Relaxed structures: Co6Hf2ZrSi6

In Co6Hf2ZrSi6, one Si atom in 18 (site 2 of 2) was replaced by Ga or Bi. All runs used one cell of 45 atoms, in which the atoms and the lattice relaxed.

Co6Hf2ZrSi6 (Fmmm), relaxed in r2SCAN:
{"group": "Fmmm", "cell": {"a": 5.242, "b": 9.563, "c": 15.727}, "sites": [["Co", "8f", 0.25, 0.25, 0.25], ["Co", "16j", 0.25, 0.25, 0.0837], ["Hf", "8i", 0, 0, 0.3333], ["Si", "8h", 0, 0.1226, 0.5], ["Si", "16m", 0, 0.1219, 0.1669], ["Zr", "4a", 0, 0, 0]]}

Co6Hf2ZrSi6 (Fmmm), relaxed in PBEsol:
{"group": "Fmmm", "cell": {"a": 5.225, "b": 9.546, "c": 15.676}, "sites": [["Co", "8f", 0.25, 0.25, 0.25], ["Co", "16j", 0.25, 0.25, 0.0836], ["Hf", "8i", 0, 0, 0.3334], ["Si", "8h", 0, 0.1221, 0.5], ["Si", "16m", 0, 0.1215, 0.1668], ["Zr", "4a", 0, 0, 0]]}

Co6Hf2ZrSi6 (Fmmm), relaxed in r2SCAN+rVV10:
{"group": "Fmmm", "cell": {"a": 5.229, "b": 9.546, "c": 15.688}, "sites": [["Co", "8f", 0.25, 0.25, 0.25], ["Co", "16j", 0.25, 0.25, 0.0837], ["Hf", "8i", 0, 0, 0.3333], ["Si", "8h", 0, 0.1224, 0.5], ["Si", "16m", 0, 0.1218, 0.1669], ["Zr", "4a", 0, 0, 0]]}

Co6Hf2ZrSi6 (Fmmm), relaxed in HSE06:
{"group": "Fmmm", "cell": {"a": 5.232, "b": 9.512, "c": 15.696}, "sites": [["Co", "8f", 0.25, 0.25, 0.25], ["Co", "16j", 0.25, 0.25, 0.0836], ["Hf", "8i", 0, 0, 0.3332], ["Si", "8h", 0, 0.1239, 0.5], ["Si", "16m", 0, 0.1235, 0.1668], ["Zr", "4a", 0, 0, 0]]}

Ga substituting for Si (site 2 of 2) in Co6Hf2ZrSi6 (Fmmm), 1 in 18, relaxed in r2SCAN:
45
Lattice="7.8796 4.787 -0.0002 -7.8796 4.787 -0.0002 0 4.7867 7.8788" pbc="T T T"
Si 0 3.613 0.004
Zr -2.631 4.786 0.004
Zr 2.631 4.786 0.004
Si -5.254 5.959 -0.001
Si 0 5.96 0.005
Si 5.254 5.959 -0.001
Zr 0 9.585 0.024
Co -1.316 2.393 1.314
Co 1.316 2.393 1.314
Co -3.94 7.184 1.319
Co -1.316 7.18 1.323
Co 1.316 7.18 1.323
Co 3.94 7.184 1.319
Si -2.619 3.617 2.638
Si 2.619 3.617 2.638
Hf -5.249 4.786 2.623
Hf 0 4.803 2.598
Hf 5.249 4.786 2.623
Si -2.626 5.953 2.631
Si 2.626 5.953 2.631
Si 0 8.406 2.625
Si 0 10.74 2.622
Co -6.543 7.132 3.917
Co 6.543 7.132 3.917
Co -3.935 7.179 3.936
Co -1.319 7.195 3.934
Co 1.319 7.195 3.934
Co 3.935 7.179 3.936
Ga 0 3.668 5.246
Si 0 6.012 5.248
Si -2.631 8.406 5.249
Si 2.631 8.406 5.249
Si -2.633 10.74 5.249
Si 2.633 10.74 5.249
Hf -5.226 9.588 5.252
Hf 0 9.573 5.252
Hf 5.226 9.588 5.252
Co -3.935 7.179 6.563
Co -1.318 7.193 6.565
Co 1.318 7.193 6.565
Co 3.935 7.179 6.563
Co -1.335 11.922 6.582
Co 1.335 11.922 6.582
Si -5.259 8.397 7.872
Si 5.259 8.397 7.872

Ga substituting for Si (site 2 of 2) in Co6Hf2ZrSi6 (Fmmm), 1 in 18, relaxed in PBEsol:
45
Lattice="7.8528 4.7789 -0.0002 -7.8528 4.7789 -0.0002 0 4.7786 7.852" pbc="T T T"
Si 0 3.611 0.005
Zr -2.621 4.778 0.004
Zr 2.621 4.778 0.004
Si -5.236 5.944 0
Si 0 5.944 0.006
Si 5.236 5.944 0
Zr 0 9.569 0.023
Co -1.312 2.389 1.309
Co 1.312 2.389 1.309
Co -3.926 7.172 1.314
Co -1.312 7.167 1.317
Co 1.312 7.167 1.317
Co 3.926 7.172 1.314
Si -2.61 3.614 2.628
Si 2.61 3.614 2.628
Hf -5.232 4.778 2.614
Hf 0 4.794 2.59
Hf 5.232 4.778 2.614
Si -2.617 5.939 2.621
Si 2.617 5.939 2.621
Si 0 8.395 2.614
Si 0 10.717 2.611
Co -6.524 7.12 3.906
Co 6.524 7.12 3.906
Co -3.922 7.167 3.923
Co -1.315 7.183 3.92
Co 1.315 7.183 3.92
Co 3.922 7.167 3.923
Ga 0 3.669 5.229
Si 0 6 5.231
Si -2.622 8.395 5.232
Si 2.622 8.395 5.232
Hf -5.21 9.571 5.235
Hf 0 9.555 5.236
Hf 5.21 9.571 5.235
Si -2.625 10.717 5.232
Si 2.625 10.717 5.232
Co -3.922 7.167 6.542
Co -1.314 7.181 6.545
Co 1.314 7.181 6.545
Co 3.922 7.167 6.542
Co -1.328 11.902 6.558
Co 1.328 11.902 6.558
Si -5.242 8.388 7.845
Si 5.242 8.388 7.845

Ga substituting for Si (site 2 of 2) in Co6Hf2ZrSi6 (Fmmm), 1 in 18, relaxed in r2SCAN+rVV10:
45
Lattice="7.8603 4.7779 -0.0002 -7.8603 4.7779 -0.0002 0 4.7776 7.8595" pbc="T T T"
Si 0 3.608 0.004
Zr -2.624 4.777 0.004
Zr 2.624 4.777 0.004
Si -5.241 5.947 0
Si 0 5.948 0.005
Si 5.241 5.947 0
Zr 0 9.566 0.023
Co -1.313 2.389 1.31
Co 1.313 2.389 1.31
Co -3.93 7.17 1.316
Co -1.313 7.166 1.32
Co 1.313 7.166 1.32
Co 3.93 7.17 1.316
Si -2.613 3.611 2.631
Si 2.613 3.611 2.631
Hf -5.236 4.777 2.617
Hf 0 4.793 2.592
Hf 5.236 4.777 2.617
Si -2.619 5.941 2.624
Si 2.619 5.941 2.624
Si 0 8.391 2.619
Si 0 10.718 2.616
Co -6.528 7.119 3.908
Co 6.528 7.119 3.908
Co -3.925 7.166 3.927
Co -1.315 7.181 3.924
Co 1.315 7.181 3.924
Co 3.925 7.166 3.927
Ga 0 3.662 5.233
Si 0 5.999 5.235
Si -2.624 8.391 5.236
Si 2.624 8.391 5.236
Hf -5.214 9.569 5.239
Hf 0 9.555 5.239
Hf 5.214 9.569 5.239
Si -2.626 10.718 5.236
Si 2.626 10.718 5.236
Co -3.925 7.165 6.547
Co -1.315 7.179 6.549
Co 1.315 7.179 6.549
Co 3.925 7.165 6.547
Co -1.331 11.901 6.565
Co 1.331 11.901 6.565
Si -5.246 8.382 7.853
Si 5.246 8.382 7.853

Ga substituting for Si (site 2 of 2) in Co6Hf2ZrSi6 (Fmmm), 1 in 18, relaxed in HSE06:
45
Lattice="7.8718 4.7562 -0.0001 -7.8718 4.7562 -0.0001 0 4.7561 7.8717" pbc="T T T"
Si 0 3.578 0.003
Zr -2.63 4.756 0.006
Zr 2.63 4.756 0.006
Si 0 5.938 0.007
Zr 0 9.521 0.024
Co -1.315 2.378 1.308
Co 1.315 2.378 1.308
Co -3.936 7.135 1.316
Co -1.315 7.134 1.323
Co 1.315 7.134 1.323
Co 3.936 7.135 1.316
Si -2.617 3.576 2.632
Si 2.617 3.576 2.632
Hf -5.242 4.757 2.621
Hf 0 4.767 2.599
Hf 5.242 4.757 2.621
Si -2.622 5.93 2.627
Si 2.622 5.93 2.627
Si 0 8.339 2.62
Si 0 10.689 2.616
Co -6.533 7.083 3.909
Co -3.928 7.134 3.933
Co 3.928 7.134 3.933
Co 6.533 7.083 3.909
Co -1.316 7.151 3.931
Co 1.316 7.151 3.931
Ga 0 3.626 5.245
Si 0 5.989 5.246
Si -2.628 8.339 5.247
Si 2.628 8.339 5.247
Hf -5.222 9.522 5.245
Hf 0 9.52 5.246
Hf 5.222 9.522 5.245
Si -2.632 10.689 5.247
Si 2.632 10.689 5.247
Co -3.928 7.133 6.559
Co -1.316 7.149 6.56
Co 1.316 7.149 6.56
Co 3.928 7.133 6.559
Co -1.338 11.842 6.582
Co 1.338 11.842 6.582
Si -5.254 8.328 7.865
Si 5.254 8.328 7.865
Si -5.25 10.691 7.87
Si 5.25 10.691 7.87

Bi substituting for Si (site 2 of 2) in Co6Hf2ZrSi6 (Fmmm), 1 in 18, relaxed in r2SCAN:
45
Lattice="7.9136 4.8402 -0.0007 -7.9136 4.8402 -0.0007 0 4.839 7.9116" pbc="T T T"
Si 0 3.648 0.025
Zr -2.649 4.827 0.012
Zr 2.649 4.827 0.012
Si -5.269 6.022 0.007
Si 0 5.996 0.019
Si 5.269 6.022 0.007
Zr 0 0.065 0.093
Co -1.328 2.414 1.322
Co 1.328 2.414 1.322
Co -3.956 7.266 1.325
Co -1.328 7.252 1.322
Co 1.328 7.252 1.322
Co 3.956 7.266 1.325
Hf 0 4.929 2.528
Si -2.632 3.661 2.648
Si 2.632 3.661 2.648
Si -2.644 6.014 2.636
Si 2.644 6.014 2.636
Si 0 8.492 2.613
Hf -2.649 9.666 2.626
Hf 2.649 9.666 2.626
Si 0 10.826 2.61
Co -6.526 7.108 3.886
Co 6.526 7.108 3.886
Co -3.957 7.252 3.948
Co -1.351 7.309 3.924
Co 1.351 7.309 3.924
Co 3.957 7.252 3.948
Bi 0 3.753 5.259
Hf -2.744 4.923 5.276
Hf 2.744 4.923 5.276
Si 0 6.292 5.271
Si -2.664 8.493 5.272
Si 2.664 8.493 5.272
Hf 0 9.636 5.273
Si -2.66 10.829 5.273
Si 2.66 10.829 5.273
Co -3.957 7.252 6.598
Co -1.351 7.307 6.619
Co 1.351 7.307 6.619
Co 3.957 7.252 6.598
Co -1.384 11.963 6.654
Co 1.384 11.963 6.654
Si -5.279 8.496 7.908
Si 5.279 8.496 7.908

Bi substituting for Si (site 2 of 2) in Co6Hf2ZrSi6 (Fmmm), 1 in 18, relaxed in PBEsol:
45
Lattice="7.8899 4.8263 -0.0006 -7.8899 4.8263 -0.0006 0 4.8253 7.8882" pbc="T T T"
Si 0 3.641 0.024
Zr -2.641 4.813 0.012
Zr 2.641 4.813 0.012
Si -5.253 6.001 0.008
Si 0 5.976 0.02
Si 5.253 6.001 0.008
Zr 0 0.062 0.086
Co -1.325 2.408 1.318
Co 1.325 2.408 1.318
Co -3.944 7.246 1.321
Co -1.325 7.231 1.317
Co 1.325 7.231 1.317
Co 3.944 7.246 1.321
Hf 0 4.91 2.527
Si -2.624 3.654 2.639
Si 2.624 3.654 2.639
Si -2.637 5.994 2.626
Si 2.637 5.994 2.626
Si 0 8.469 2.605
Hf -2.641 9.638 2.618
Hf 2.641 9.638 2.618
Si 0 10.793 2.6
Co -6.506 7.089 3.874
Co 6.506 7.089 3.874
Co -3.945 7.232 3.935
Co 3.945 7.232 3.935
Co -1.35 7.288 3.909
Co 1.35 7.288 3.909
Bi 0 3.744 5.245
Hf -2.729 4.906 5.261
Hf 2.729 4.906 5.261
Si 0 6.274 5.256
Si -2.656 8.471 5.257
Si 2.656 8.471 5.257
Hf 0 9.611 5.258
Si -2.654 10.796 5.258
Si 2.654 10.796 5.258
Co -3.945 7.232 6.58
Co 3.945 7.232 6.58
Co -1.35 7.285 6.604
Co 1.35 7.285 6.604
Co -1.38 11.932 6.635
Co 1.38 11.932 6.635
Si -5.263 8.477 7.885
Si 5.263 8.477 7.885

Bi substituting for Si (site 2 of 2) in Co6Hf2ZrSi6 (Fmmm), 1 in 18, relaxed in r2SCAN+rVV10:
45
Lattice="7.8943 4.8295 -0.0007 -7.8943 4.8295 -0.0007 0 4.8283 7.8924" pbc="T T T"
Si 0 3.641 0.025
Zr -2.642 4.816 0.012
Zr 2.642 4.816 0.012
Si -5.257 6.008 0.007
Si 0 5.982 0.019
Si 5.257 6.008 0.007
Zr 0 0.063 0.089
Co -1.325 2.409 1.32
Co 1.325 2.409 1.32
Co -1.325 7.236 1.319
Co 1.325 7.236 1.319
Co -3.946 7.251 1.322
Co 3.946 7.251 1.322
Hf 0 4.916 2.525
Si -2.625 3.654 2.642
Si 2.625 3.654 2.642
Si -2.637 6 2.629
Si 2.637 6 2.629
Si 0 8.474 2.607
Hf -2.643 9.644 2.62
Hf 2.643 9.644 2.62
Si 0 10.802 2.604
Co -6.511 7.093 3.877
Co 6.511 7.093 3.877
Co -3.947 7.236 3.938
Co 3.947 7.236 3.938
Co -1.348 7.293 3.914
Co 1.348 7.293 3.914
Bi 0 3.745 5.246
Hf -2.734 4.91 5.263
Hf 2.734 4.91 5.263
Si 0 6.276 5.258
Si -2.658 8.475 5.259
Si 2.658 8.475 5.259
Hf 0 9.616 5.26
Si -2.654 10.804 5.26
Si 2.654 10.804 5.26
Co -3.947 7.236 6.581
Co 3.947 7.236 6.581
Co -1.348 7.29 6.603
Co 1.348 7.29 6.603
Co -1.38 11.938 6.637
Co 1.38 11.938 6.637
Si -5.267 8.479 7.888
Si 5.267 8.479 7.888

Bi substituting for Si (site 2 of 2) in Co6Hf2ZrSi6 (Fmmm), 1 in 18, relaxed in HSE06:
45
Lattice="7.896 4.8131 -0.0007 -7.896 4.8131 -0.0007 0 4.812 7.8947" pbc="T T T"
Si 0 3.617 0.026
Zr -2.645 4.804 0.014
Zr 2.645 4.804 0.014
Si -5.261 6.001 0.004
Si 0 5.975 0.026
Si 5.261 6.001 0.004
Zr 0 0.06 0.09
Co -1.324 2.4 1.317
Co 1.324 2.4 1.317
Co -3.948 7.223 1.32
Co -1.324 7.211 1.319
Co 1.324 7.211 1.319
Co 3.948 7.223 1.32
Hf 0 4.892 2.529
Si -2.623 3.623 2.642
Si 2.623 3.623 2.642
Hf -5.251 4.8 2.62
Hf 5.251 4.8 2.62
Si -2.635 5.996 2.63
Si 2.635 5.996 2.63
Si 0 8.434 2.604
Si 0 10.781 2.597
Co -6.519 7.066 3.885
Co 6.519 7.066 3.885
Co -3.947 7.212 3.94
Co 3.947 7.212 3.94
Co -1.344 7.274 3.92
Co 1.344 7.274 3.92
Bi 0 3.731 5.252
Hf -2.733 4.888 5.263
Hf 2.733 4.888 5.263
Si 0 6.264 5.261
Si -2.66 8.434 5.263
Si 2.66 8.434 5.263
Hf 0 9.597 5.26
Si -2.66 10.782 5.263
Si 2.66 10.782 5.263
Co -3.947 7.211 6.584
Co 3.947 7.211 6.584
Co -1.344 7.27 6.603
Co 1.344 7.27 6.603
Co -1.374 11.892 6.634
Co 1.374 11.892 6.634
Si -5.269 8.431 7.889
Si 5.269 8.431 7.889
